Relaxed structures: Cu3SbS4

In Cu3SbS4, a fraction x of the S atoms was replaced by Te. Every composition used one cell of 8 atoms with 4 of these sites, and the atoms and the lattice relaxed.

Cu3SbS4 (P-43m), relaxed in LDA (Quantum ESPRESSO):
{"group": "P-43m", "cell": {"a": 5.278}, "sites": [["Cu", "3c", 0, 0.5, 0.5], ["S", "4e", 0.2686, 0.2686, 0.2686], ["Sb", "1a", 0, 0, 0]]}

Cu3SbS4 (P-43m), relaxed in optPBE-vdW (VASP):
{"group": "P-43m", "cell": {"a": 5.466}, "sites": [["Cu", "3c", 0, 0.5, 0.5], ["S", "4e", 0.2656, 0.2656, 0.2656], ["Sb", "1a", 0, 0, 0]]}

Cu3SbS4 (P-43m), relaxed in r2SCAN+D4 (our DFT code):
{"group": "P-43m", "cell": {"a": 5.349}, "sites": [["Cu", "3c", 0, 0.5, 0.5], ["S", "4e", 0.2642, 0.2642, 0.2642], ["Sb", "1a", 0, 0, 0]]}

Cu3SbS4 (P-43m), relaxed in HISS (our DFT code):
{"group": "P-43m", "cell": {"a": 5.38}, "sites": [["Cu", "3c", 0, 0.5, 0.5], ["S", "4e", 0.2536, 0.2536, 0.2536], ["Sb", "1a", 0, 0, 0]]}

Cu3SbS4 (P-43m), relaxed in WC (SIESTA):
{"group": "P-43m", "cell": {"a": 5.374}, "sites": [["Cu", "3c", 0, 0.5, 0.5], ["S", "4e", 0.2686, 0.2686, 0.2686], ["Sb", "1a", 0, 0, 0]]}

Cu3SbTeS3 (R3m), relaxed in PBEsol (our DFT code):
{"group": "R3m", "cell": {"a": 7.752, "c": 9.598}, "sites": [["Cu", "9b", 0.0361, 0.5181, 0.997], ["S", "9b", 0.1759, 0.3518, 0.0949], ["Sb", "3a", 0, 0, 0.0054], ["Te", "3a", 0, 0, 0.7189]]}

Cu3SbTeS3 (R3m), relaxed in HSE06 (our DFT code):
{"group": "R3m", "cell": {"a": 7.81, "c": 9.784}, "sites": [["Cu", "9b", 0.0358, 0.5179, 0.997], ["S", "9b", 0.0007, 0.5003, 0.7602], ["Sb", "3a", 0, 0, 0.0023], ["Te", "3a", 0, 0, 0.7262]]}

Cu3SbTe2S2 (Cmm2), relaxed in PBEsol (our DFT code):
{"group": "Cmm2", "cell": {"a": 7.98, "b": 8.03, "c": 5.716}, "sites": [["Cu", "2b", 0, 0.5, 0.9595], ["Cu", "4c", 0.25, 0.25, 0.5437], ["S", "4e", 0, 0.2757, 0.7275], ["Sb", "2a", 0, 0, 0.9597], ["Te", "4d", 0.2305, 0.5, 0.2692]]}

Cu3SbTe2S2 (Cmm2), relaxed in LDA (Quantum ESPRESSO):
{"group": "Cmm2", "cell": {"a": 7.872, "b": 8.046, "c": 5.626}, "sites": [["Cu", "2b", 0, 0.5, 0.9616], ["Cu", "4c", 0.25, 0.25, 0.5453], ["S", "4e", 0, 0.2804, 0.7279], ["Sb", "2a", 0, 0, 0.9502], ["Te", "4d", 0.2338, 0.5, 0.271]]}

Cu3SbTe2S2 (Cmm2), relaxed in optPBE-vdW (VASP):
{"group": "Cmm2", "cell": {"a": 8.157, "b": 8.207, "c": 5.9}, "sites": [["Cu", "2b", 0, 0.5, 0.9574], ["Cu", "4c", 0.25, 0.25, 0.5435], ["S", "4d", 0.2285, 0.5, 0.7287], ["Sb", "2a", 0, 0, 0.9655], ["Te", "4e", 0, 0.2702, 0.2663]]}

Cu3SbTe2S2 (Cmm2), relaxed in r2SCAN+D4 (our DFT code):
{"group": "Cmm2", "cell": {"a": 7.982, "b": 8.084, "c": 5.748}, "sites": [["Cu", "2b", 0, 0.5, 0.046], ["Cu", "4c", 0.25, 0.25, 0.4569], ["S", "4d", 0.2331, 0.5, 0.2713], ["Sb", "2a", 0, 0, 0.0282], ["Te", "4e", 0, 0.2721, 0.7346]]}

Cu3SbTe2S2 (Cmm2), relaxed in HSE06 (our DFT code):
{"group": "Cmm2", "cell": {"a": 7.951, "b": 8.233, "c": 5.768}, "sites": [["Cu", "2b", 0, 0.5, 0.0584], ["Cu", "4c", 0.25, 0.25, 0.4573], ["S", "4d", 0.2468, 0, 0.2656], ["Sb", "2a", 0, 0, 0.0096], ["Te", "4e", 0, 0.2769, 0.7431]]}

Cu3SbTe2S2 (Cmm2), relaxed in HISS (our DFT code):
{"group": "Cmm2", "cell": {"a": 7.98, "b": 8.216, "c": 5.706}, "sites": [["Cu", "2b", 0, 0.5, 0.0578], ["Cu", "4c", 0.25, 0.25, 0.4582], ["S", "4d", 0.2427, 0, 0.2627], ["Sb", "2a", 0, 0, 0.0096], ["Te", "4e", 0, 0.274, 0.7455]]}

Cu3SbTe2S2 (Cmm2), relaxed in WC (SIESTA) (doubtful: it relaxed to a cell whose proportions differ from the given one's by over 8%):
{"group": "Cmm2", "cell": {"a": 7.576, "b": 8.239, "c": 5.913}, "sites": [["Cu", "2b", 0, 0.5, 0.1007], ["Cu", "4c", 0.25, 0.25, 0.4471], ["S", "4d", 0.2394, 0, 0.2756], ["Sb", "2a", 0, 0, 0.979], ["Te", "4e", 0, 0.3093, 0.7375]]}

Cu3SbTe3S (R3m), relaxed in PBEsol (our DFT code):
{"group": "R3m", "cell": {"a": 8.238, "c": 10.201}, "sites": [["Cu", "9b", 0.0269, 0.5135, 0.9917], ["S", "3a", 0, 0, 0.28], ["Sb", "3a", 0, 0, 0.02], ["Te", "9b", 0.0259, 0.513, 0.2417]]}

Cu3SbTe3S (R3m), relaxed in HSE06 (our DFT code):
{"group": "R3m", "cell": {"a": 8.426, "c": 10.063}, "sites": [["Cu", "9b", 0.0332, 0.5166, 0.9947], ["S", "3a", 0, 0, 0.2524], ["Sb", "3a", 0, 0, 0.0055], ["Te", "9b", 0.0283, 0.5142, 0.2527]]}

Cu3SbTe4 (P-43m), relaxed in optPBE-vdW (VASP):
{"group": "P-43m", "cell": {"a": 6.165}, "sites": [["Cu", "3c", 0, 0.5, 0.5], ["Sb", "1a", 0, 0, 0], ["Te", "4e", 0.2709, 0.2709, 0.2709]]}

Cu3SbTe4 (P-43m), relaxed in r2SCAN+D4 (our DFT code):
{"group": "P-43m", "cell": {"a": 6.04}, "sites": [["Cu", "3c", 0, 0.5, 0.5], ["Sb", "1a", 0, 0, 0], ["Te", "4e", 0.2707, 0.2707, 0.2707]]}

Cu3SbTe4 (P-43m), relaxed in HSE06 (our DFT code):
{"group": "P-43m", "cell": {"a": 6.081}, "sites": [["Cu", "3c", 0, 0.5, 0.5], ["Sb", "1a", 0, 0, 0], ["Te", "4e", 0.266, 0.266, 0.266]]}
